Relaxed structures: InGaSe2

One point defect at a time was put into InGaSe2: Ga vacancy (site 2 of 2); Se vacancy (site 4 of 4). The perfect cell has 32 atoms. Its lattice was held, and the atoms relaxed.

InGaSe2 (P3m1), relaxed in rev-vdW-DF2 (VASP):
{"group": "P3m1", "cell": {"a": 3.917, "c": 16.434}, "sites": [["Ga", "1a", 0, 0, 0.9137], ["Ga", "1c", "2/3", "1/3", 0.5863], ["In", "1a", 0, 0, 0.074], ["In", "1c", "2/3", "1/3", 0.426], ["Se", "1b", "1/3", "2/3", 0.3432], ["Se", "1b", "1/3", "2/3", 0.6552], ["Se", "1c", "2/3", "1/3", 0.1567], ["Se", "1c", "2/3", "1/3", 0.8449]]}

A neutral Ga vacancy (site 2 of 2) in InGaSe2 (P3m1), 32-atom cell, relaxed in rev-vdW-DF2 (VASP):
{"group": "P3m1", "cell": {"a": 7.834, "c": 16.434}, "sites": [["Ga", "1c", "2/3", "1/3", 0.09], ["Ga", "3d", 0.1663, 0.3327, 0.0896], ["Ga", "3d", 0.5, 0, 0.4154], ["In", "1a", 0, 0, 0.5042], ["In", "1c", "2/3", "1/3", 0.9294], ["In", "3d", 0.0082, 0.5041, 0.5765], ["In", "3d", 0.1664, 0.3328, 0.9283], ["Se", "1a", 0, 0, 0.1593], ["Se", "1a", 0, 0, 0.8447], ["Se", "1b", "1/3", "2/3", 0.3463], ["Se", "1b", "1/3", "2/3", 0.6651], ["Se", "3d", 0.2912, 0.1456, 0.6314], ["Se", "3d", 0.3081, 0.1541, 0.3702], ["Se", "3d", 0.5001, 0.0002, 0.1588], ["Se", "3d", 0.5006, 0.0011, 0.8456]]}

A neutral Se vacancy (site 4 of 4) in InGaSe2 (P3m1), 32-atom cell, relaxed in rev-vdW-DF2 (VASP):
31
Lattice="7.8338 0 0 -3.9169 6.7843 0 0 0 16.4337" pbc="T T T"
Ga 7.821 0.005 1.425
Ga 1.945 3.391 1.436
Ga 5.863 3.391 1.436
Ga -0.013 6.779 1.458
Se 1.934 1.135 2.576
Se 5.874 1.135 2.576
Se -0.013 4.507 2.579
Se 3.904 4.532 2.56
Se 3.904 2.302 5.595
Se -1.951 5.636 5.619
Se 1.925 5.636 5.619
Ga 1.928 1.174 6.688
Ga 5.88 1.174 6.688
Ga 3.904 4.538 6.79
Ga -0.013 5.395 7.152
In 2.09 0.993 9.365
In 5.718 0.993 9.365
In 3.904 4.489 9.438
In -0.013 4.411 9.584
Se -0.013 2.051 10.65
Se 3.904 2.253 10.835
Se -1.991 5.591 10.86
Se 1.965 5.591 10.86
Se 1.952 1.125 13.875
Se 5.856 1.125 13.875
Se -0.013 4.515 13.884
Se 3.904 4.517 13.88
In 7.821 -0.001 15.228
In 1.948 3.384 15.239
In 5.86 3.384 15.239
In -0.013 6.779 15.248
